Orthorhombic Pt2InAs from first principles

The starting structure is that of NiSi (Pnma), with Ni replaced by Pt and Si replaced by equal parts of In and As in one ordered arrangement.

PBEsol: plane-wave DFT (Quantum ESPRESSO), gave the structure
MACE-MPA-0: machine-learned potential, relaxed for itself

Computing times, on virtual CPUs of a shared server
Method | k-points | One run
PBEsol (Quantum ESPRESSO) | 10×6×6 | 1.9 min on 8 CPUs
MACE-MPA-0 | n/a | under 1 s on 1 CPU
One run is the wall time to compute the 8-atom cell from scratch, at fixed geometry with those k-points, plus any analysis of its bands, orbitals and charges, which differs between methods.

The density of states is a broadened average over interpolated bands, and can be 20% or more from the value at the Fermi level itself.

The crystal is orthorhombic (Pmn21). Its primitive cell in extended XYZ format, in Å:
8
Lattice="3.7086 0 0 0 6.2724 0 0 0 6.0888" pbc="T T T"
As 0 5.775 2.529
As 1.854 0.498 5.573
In 1.854 3.435 3.608
In 0 2.837 0.564
Pt 1.854 1.359 1.879
Pt 0 1.443 4.162
Pt 1.854 4.829 1.117
Pt 0 4.914 4.924

Property | PBEsol | MACE-MPA-0
Formation energy (eV/atom) | −0.387 | −0.401
Volume per atom (Å³) | 17.70 | 18.46
Bulk modulus (GPa) | n/a | 133
Density of states at E_F (states/eV per atom) | 0.30 | n/a

It has no band gap in PBEsol.

At 0 K, MACE-MPA-0 finds no imaginary vibration in a supercell of 64 atoms.